Crystal record: InAl3N2As2 (Pm)

InAl3N2As2 was derived from InGa3N2P2 (Pm; itself made from GaP by substitution) by replacing Ga by Al, then replacing P by As.

VASP relaxed the cell in PBE, with PBE PAW potentials (N, Al, As, In_d), a 520 eV cutoff, Gaussian smearing of 0.1 eV. A copy was also relaxed with the machine-learned potential PET-MAD-S 1.6.

Computing times, on virtual CPUs of a shared server
Method | k-points | One run
PBE (VASP) | 7×11×7 | 2.7 min on 2 CPUs
r2SCAN (VASP) | 7×11×7 | 8.5 min on 2 CPUs
PET-MAD-S 1.6 | n/a | under 1 s on 1 CPU
One run is the wall time to compute the 8-atom cell from scratch, at fixed geometry with those k-points, plus any analysis of its bands, orbitals and charges, which differs between methods.

The density of states is a broadened average over interpolated bands, and can be 20% or more from the value at the Fermi level itself.

The crystal is monoclinic (Pm). Its primitive cell in JSON:
{"lattice_angstrom": [[6.0717, 0.0, -0.0079], [0.0, 3.6266, 0.0], [-0.0083, 0.0, 6.4794]], "species": ["N", "N", "As", "As", "Al", "Al", "Al", "In"], "fractional": [[0.3649, 0.5, 0.2047], [0.3611, 0.0, 0.6306], [0.8536, 0.0, 0.3315], [0.9017, 0.5, 0.8425], [0.4429, 0.0, 0.3378], [0.0548, 0.5, 0.182], [0.0509, 0.0, 0.6488], [0.466, 0.5, 0.8221]]}

Property | Method and value
Formation energy (eV/atom) | PBE gives −0.397, PET-MAD-S 1.6 gives −0.549
Volume per atom (Å³) | PBE gives 17.83, PET-MAD-S 1.6 gives 17.29
Bulk modulus (GPa) | PET-MAD-S 1.6 gives 95
Density of states within 0.4 eV of E_F (states/eV per atom) | PBE gives 0.13

It has no band gap in PBE.

At 0 K, PET-MAD-S 1.6 finds no imaginary vibration in a supercell of 64 atoms.